Relaxed structures: Ag5HgSbO6

In Ag5HgSbO6, every Ag atom was replaced by Cu or Au. Each began in the structure of Ag5HgSbO6, and the atoms and the lattice relaxed within its symmetry.

Au5HgSbO6 (P-31c), held on the lattice of Ag5HgSbO6, relaxed in PBE (VASP):
{"group": "P-31c", "cell": {"a": 6.022, "c": 12.477}, "sites": [["Au", "4e", 0, 0, 0.1127], ["Au", "6g", 0, 0.5, 0], ["Hg", "2c", "1/3", "2/3", 0.25], ["O", "12i", 0.0418, 0.3983, 0.8438], ["Sb", "2d", "1/3", "2/3", 0.75]]}
